PdPtGaAl (P4mm)

This crystal was derived from PdNiGaAl (P4mm; itself made from NiAl by substitution) by replacing Ni by Pt.

How was it computed?
Structure relaxed by PBEsol in the program VASP. Also run on that structure: LAK (VASP). Relaxed separately: the machine-learned potential SevenNet-l3i5.

Computing times, on virtual CPUs of a shared server
Method | k-points | One run
PBEsol (VASP) | 14×14×7 | 56 s on 1 CPU
LAK (VASP) | 14×14×7 | 7.9 min on 1 CPU
SevenNet-l3i5 | n/a | under 1 s on 1 CPU
One run is the wall time to compute the 4-atom cell from scratch, at fixed geometry with those k-points, plus any analysis of its bands, orbitals and charges, which differs between methods.

The density of states is a broadened average over interpolated bands, and can be 20% or more from the value at the Fermi level itself. The Fermi velocity is from interpolated bands, which at times puts it 10 to 20% too low.

Where are the atoms?
data_PdPtGaAl
_symmetry_space_group_name_H-M 'P4mm'
_symmetry_Int_Tables_number 99
_cell_length_a 3.062
_cell_length_b 3.062
_cell_length_c 6.137
_cell_angle_alpha 90
_cell_angle_beta 90
_cell_angle_gamma 90
loop_
_atom_site_label
_atom_site_fract_x
_atom_site_fract_y
_atom_site_fract_z
Al1 0.5 0.5 0.7507
Pt1 0 0 0.9921
Ga1 0.5 0.5 0.2525
Pd1 0 0 0.5047

What does the calculation predict?
Property | PBEsol | SevenNet-l3i5 | LAK
Formation energy (eV/atom) | −0.737 | −0.760 | n/a
Volume per atom (Å³) | 14.38 | 14.93 | n/a
Bulk modulus (GPa) | n/a | 139 | n/a
Density of states at E_F (states/eV per atom) | 0.39 | n/a | 0.34
Mean Fermi velocity (10⁵ m/s) | 8.1 | n/a | 9.3

It has no band gap in PBEsol.

What is known of its stability?
At 0 K, SevenNet-l3i5 finds no imaginary vibration in a supercell of 16 atoms.